Crystal record: WGe2O6 (C222)

WGe2O6 was built from SnSi2O6 (C222; itself made from SiO2 by substitution) by replacing Si by Ge, then replacing Sn by W.

The geometry is from PBE (VASP, 520 eV cutoff) under symmetry constraints. Values from the machine-learned potential PET-OMat-S follow a separate relaxation.

Computing times, on virtual CPUs of a shared server
Method | k-points | One run
PBE (VASP) | 7×7×6 | 3.5 min on 2 CPUs
r2SCAN (VASP) | 7×7×6 | 7.4 min on 2 CPUs
PET-OMat-S | n/a | under 1 s on 1 CPU
One run is the wall time to compute the 9-atom cell from scratch, at fixed geometry with those k-points, plus any analysis of its bands, orbitals and charges, which differs between methods.

The cell's proportions changed by 34% as it relaxed. A machine-learned potential finds that this structure, once disturbed, distorts and gains at least 67 meV per atom. The density of states is a broadened average over interpolated bands, and can be 20% or more from the value at the Fermi level itself.

The crystal is orthorhombic (C222). Its primitive cell in extended XYZ format, in Å:
9
Lattice="2.849 -5.9154 0 2.849 5.9154 0 0 0 5.504" pbc="T T T"
O 3.879 1.067 3.779
O 3.879 -1.067 1.725
O 2.849 -3.335 0
O 1.819 -1.067 3.779
O 1.819 1.067 1.725
O 2.849 3.335 0
Ge 1.424 2.958 1.013
Ge 1.424 -2.958 4.491
W 2.849 0 2.752

Method | Formation energy (eV/atom) | Volume per atom (Å³) | Density of states at E_F (states/eV per atom)
PBE | −1.513 | 20.61 | 0.19
PET-OMat-S | n/a | 20.49 | n/a

It has no band gap in PBE.

At 0 K, PET-OMat-S finds it unstable, with imaginary vibration at the zone centre (down to 314i cm⁻¹).